Relaxed structures: Y2O3

Films of Y2O3 with (0001) faces were cut to different thicknesses. Each has the bulk's composition, and bare surfaces. The in-plane lattice was held at the bulk's, and all atoms relaxed.

The (0001) surface of Y2O3 (P-3m1), 5.8 Å film, relaxed in r2SCAN:
5
Lattice="3.6556 0 0 -1.8278 3.1658 0 0 0 17.0892" pbc="T T F"
O 0 2.111 6.445
Y 1.828 1.055 7.084
O 0 0 8.545
Y 0 2.111 10.005
O 1.828 1.055 10.644

The (0001) surface of Y2O3 (P-3m1), 11.6 Å film, relaxed in r2SCAN:
10
Lattice="3.6556 0 0 -1.8278 3.1658 0 0 0 22.8741" pbc="T T F"
O 0 2.111 6.415
Y 1.828 1.055 7.053
O 0 0 8.518
Y 0 2.111 9.97
O 1.828 1.055 10.58
O 0 2.111 12.294
Y 1.828 1.055 12.904
O 0 0 14.356
Y 0 2.111 15.822
O 1.828 1.055 16.459

The (0001) surface of Y2O3 (P-3m1), 17.4 Å film, relaxed in r2SCAN:
15
Lattice="3.6556 0 0 -1.8278 3.1658 0 0 0 28.6591" pbc="T T F"
O 0 2.111 6.383
Y 1.828 1.055 7.021
O 0 0 8.487
Y 0 2.111 9.939
O 1.828 1.055 10.549
O 0 2.111 12.263
Y 1.828 1.055 12.872
O 0 0 14.33
Y 0 2.111 15.787
O 1.828 1.055 16.396
O 0 2.111 18.11
Y 1.828 1.055 18.72
O 0 0 20.172
Y 0 2.111 21.638
O 1.828 1.055 22.276

The (0001) surface of Y2O3 (P-3m1), 17.4 Å film, relaxed in PBEsol:
15
Lattice="3.6367 0 0 -1.8184 3.1495 0 0 0 28.6591" pbc="T T F"
O 0 2.1 6.465
Y 1.818 1.05 7.102
O 0 0 8.55
Y 0 2.1 9.983
O 1.818 1.05 10.59
O 0 2.1 12.285
Y 1.818 1.05 12.89
O 0 0 14.33
Y 0 2.1 15.769
O 1.818 1.05 16.375
O 0 2.1 18.069
Y 1.818 1.05 18.676
O 0 0 20.109
Y 0 2.1 21.557
O 1.818 1.05 22.194
